Cubic CsO4Br from first principles

This crystal was built from CsO4Cl (F-43m) by replacing Cl by Br.

How was it computed?
Structure relaxed by HSE06 in the program VASP. Relaxed separately: r2SCAN (VASP) and the machine-learned potential SevenNet-l3i5.

Computing times, on virtual CPUs of a shared Intel Xeon server
Method | k-points | One run
HSE06 (VASP) | 3×3×3 | not given
r2SCAN (VASP) | 5×5×5 | not given
r2SCAN-L (VASP) | 5×5×5 | not given
rSCAN (Quantum ESPRESSO) | 5×5×5 | 15 min on 2 CPUs
RS-DDH (VASP) | 3×3×3 | not given
HSE06+BSE (VASP) | 6×6×6 | not given
SevenNet-l3i5 | n/a | under 1 s on 1 CPU
One run is the wall time to compute the 6-atom cell from scratch, at fixed geometry with those k-points, plus any analysis of its bands, orbitals and charges, which differs between methods. One run of RS-DDH (VASP) leaves out the run for its permittivity. Semilocal runs correct the energies, forces and stresses of HSE06 (VASP) for a coarse k-mesh, and a single run's time leaves them out. The time of a method with +BSE in its name includes its semilocal bands and screening, but not the run whose gap it borrows.

A machine-learned potential finds that this structure, once disturbed, distorts and gains at least 10 meV per atom. The formation energy's elemental references include the Br2 molecule. The HSE06 k-mesh is coarse, which can put its gap about 0.05 eV off.

What does the calculation predict?
Property | HSE06 | r2SCAN | SevenNet-l3i5
Band gap (eV) | 5.72 | 3.95 | n/a
Formation energy (eV/atom) | −0.360 | −0.455 | −0.394
Volume per atom (Å³) | 23.74 | 22.45 | 24.67
Bulk modulus (GPa) | n/a | n/a | 9

In HSE06 the gap is direct; the valence edge is mainly O p; the conduction edge is mainly O p and Br s. In Quantum ESPRESSO, PBEsol gives a formation energy of −0.442 eV/atom (while in VASP it gives −0.499 eV/atom). Local-orbital LDA in the program SIESTA disagrees on the volume per atom, giving 19.24 Å³. The hybrid RS-DDH in the program VASP disagrees on the band gap, giving 8.32 eV. Excitons were added by the Bethe-Salpeter equation (HSE06+BSE, in VASP), on r2SCAN bands moved rigidly to the gap of HSE06. In tests, such excitons' binding energies lay 10 to 90% above those of published calculations. The ions are held still. In a polar crystal their screening weakens the real binding, at times severalfold if it is well under 1 eV. HSE06's gap is often 1 to 3 eV too narrow in a wide-gap crystal, and about 1 eV in a thin film, which puts the excitons too low by as much, and an index up to 15% too high. In HSE06+BSE, the lowest direct exciton's binding energy is 3.68 eV and the lowest bright exciton's energy is 3.91 eV. The binding energy counts from the smallest direct gap, and that exciton is dark or weak.

What is known of its stability?
At 0 K, HSE06 finds it unstable, with imaginary vibration at the zone centre (down to 56i cm⁻¹), though r2SCAN finds no imaginary vibration at the zone centre.

Where are the atoms?
The crystal is cubic (F-43m). Its primitive cell in POSCAR format:
CsO4Br
1.0
0 4.1452 4.1452
4.1452 0 4.1452
4.1452 4.1452 0
O Br Cs
4 1 1
Direct
0.6126 0.1621 0.6126
0.6126 0.6126 0.1621
0.6126 0.6126 0.6126
0.1621 0.6126 0.6126
0.5 0.5 0.5
0 0 0